Monoclinic SnBi3AsS7 from first principles

SnBi3AsS7 was built from GeBi4S7 (Cm) by replacing Ge by Sn, then replacing 25% of the Bi by As in an ordered pattern.

We optimised the atoms and lattice with plane-wave PBEsol in VASP, keeping the symmetry. We then ran the hybrid HSE06 (VASP) on the result. For comparison we relaxed it with the machine-learned potential PET-MAD-S 1.6.

Computing times, on virtual CPUs of a shared Intel Xeon server
Method | k-points | One run
PBEsol (VASP) | 7×7×2 | not given
r2SCAN (GPAW) | 7×7×2 | 13 min on 8 CPUs
LC-ωPBE (VASP) | 4×4×1 | not given
HSE06 (VASP) | 4×4×1 | not given
PET-MAD-S 1.6 | n/a | under 1 s on 1 CPU
One run is the wall time to compute the 12-atom cell from scratch, at fixed geometry with those k-points, plus any analysis of its bands, orbitals and charges, which differs between methods.

Spin-orbit coupling is left out of the properties listed below, though the crystal holds Bi. The formation energy's elemental references include the S8 molecule. A review of the runs doubts the band gap from LC-ωPBE (VASP), as the k-mesh, or the interpolation on it, may be too coarse.

The crystal is monoclinic (Cm). Its primitive cell in POSCAR format:
SnBi3AsS7
1.0
-6.5291 -1.9417 -0.0524
-6.5291 1.9417 -0.0524
2.6497 0 -11.2654
S Sn As Bi
7 1 1 3
Direct
0.9896 0.9896 0.2003
0.7413 0.7413 0.3459
0.6167 0.6167 0.0362
0.4753 0.4753 0.4586
0.3344 0.3344 0.967
0.2547 0.2547 0.6496
0.0384 0.0384 0.779
0.1225 0.1225 0.4253
0.9943 0.9943 0.9805
0.8732 0.8732 0.5668
0.6933 0.6933 0.835
0.3511 0.3511 0.22

Sn has 6 S at 2.77 to 2.82 Å; As has 6 S at 2.51 to 2.83 Å.

Method | Band gap (eV) | Formation energy (eV/atom) | Volume per atom (Å³)
PBEsol | 0.00 | −0.313 | 23.85
HSE06 | 0.22 | n/a | n/a
PET-MAD-S 1.6 | n/a | −0.352 | 26.00

It has no band gap in PBEsol.

At 0 K, PET-MAD-S 1.6 finds almost no stiffness against one strain.